Relaxed structures: Ta5Si3

Biaxial strain was applied to Ta5Si3 in the (0001) plane. Positive strain is tensile. The atoms and the rest of the lattice relaxed, so that the only stress is the imposed one.

Ta5Si3 (P63/mcm), -2% biaxial strain in the (0001) plane, relaxed in PBE (VASP):
{"group": "P6_3/mcm", "cell": {"a": 7.375, "c": 5.343}, "sites": [["Si", "6g", 0, 0.3972, 0.75], ["Ta", "4d", "1/3", "2/3", 0], ["Ta", "6g", 0, 0.243, 0.25]]}

Ta5Si3 (P63/mcm), -1% biaxial strain in the (0001) plane, relaxed in PBE (VASP):
{"group": "P6_3/mcm", "cell": {"a": 7.45, "c": 5.307}, "sites": [["Si", "6g", 0, 0.3963, 0.75], ["Ta", "4d", "1/3", "2/3", 0], ["Ta", "6g", 0, 0.2442, 0.25]]}

Ta5Si3 (P63/mcm), +1% biaxial strain in the (0001) plane, relaxed in PBE (VASP):
{"group": "P6_3/mcm", "cell": {"a": 7.601, "c": 5.246}, "sites": [["Si", "6g", 0, 0.3948, 0.75], ["Ta", "4d", "1/3", "2/3", 0], ["Ta", "6g", 0, 0.2466, 0.25]]}

Ta5Si3 (P63/mcm), +2% biaxial strain in the (0001) plane, relaxed in PBE (VASP):
{"group": "P6_3/mcm", "cell": {"a": 7.676, "c": 5.22}, "sites": [["Si", "6g", 0, 0.394, 0.75], ["Ta", "4d", "1/3", "2/3", 0], ["Ta", "6g", 0, 0.2481, 0.25]]}

Ta5Si3 (P63/mcm), +2% biaxial strain in the (0001) plane, other dimensions held, relaxed in PBE (VASP):
{"group": "P6_3/mcm", "cell": {"a": 7.676, "c": 5.275}, "sites": [["Si", "6g", 0, 0.3939, 0.75], ["Ta", "4d", "1/3", "2/3", 0], ["Ta", "6g", 0, 0.2486, 0.25]]}
